Relaxed structures: CdF2

In CdF2, every Cd atom was replaced by Ca, Sr or Hg. Each began in the structure of CdF2, and the atoms and the lattice relaxed within its symmetry.

CdF2 (Fm-3m), relaxed in LDA (Quantum ESPRESSO):
{"group": "Fm-3m", "cell": {"a": 5.308}, "sites": [["Cd", "4a", 0, 0, 0], ["F", "8c", 0.25, 0.25, 0.25]]}

CdF2 (Fm-3m), relaxed in MS2 (GPAW):
{"group": "Fm-3m", "cell": {"a": 5.387}, "sites": [["Cd", "4a", 0, 0, 0], ["F", "8c", 0.25, 0.25, 0.25]]}

CaF2 (Fm-3m), relaxed in MS2 (GPAW):
{"group": "Fm-3m", "cell": {"a": 5.455}, "sites": [["Ca", "4a", 0, 0, 0], ["F", "8c", 0.25, 0.25, 0.25]]}

SrF2 (Fm-3m), relaxed in MS2 (GPAW):
{"group": "Fm-3m", "cell": {"a": 5.8}, "sites": [["F", "8c", 0.25, 0.25, 0.25], ["Sr", "4a", 0, 0, 0]]}

HgF2 (Fm-3m), relaxed in LDA (Quantum ESPRESSO):
{"group": "Fm-3m", "cell": {"a": 5.462}, "sites": [["F", "8c", 0.25, 0.25, 0.25], ["Hg", "4a", 0, 0, 0]]}

HgF2 (Fm-3m), relaxed in MS2 (GPAW):
{"group": "Fm-3m", "cell": {"a": 5.556}, "sites": [["F", "8c", 0.25, 0.25, 0.25], ["Hg", "4a", 0, 0, 0]]}

HgF2 (Fm-3m), held on the lattice of CdF2, relaxed in PBEsol (VASP):
{"group": "Fm-3m", "cell": {"a": 5.396}, "sites": [["F", "8c", 0.25, 0.25, 0.25], ["Hg", "4a", 0, 0, 0]]}

HgF2 (Fm-3m), held on the lattice of CdF2, relaxed in LDA (Quantum ESPRESSO):
{"group": "Fm-3m", "cell": {"a": 5.308}, "sites": [["F", "8c", 0.25, 0.25, 0.25], ["Hg", "4a", 0, 0, 0]]}

HgF2 (Fm-3m), held on the lattice of CdF2, relaxed in MS2 (GPAW):
{"group": "Fm-3m", "cell": {"a": 5.387}, "sites": [["F", "8c", 0.25, 0.25, 0.25], ["Hg", "4a", 0, 0, 0]]}
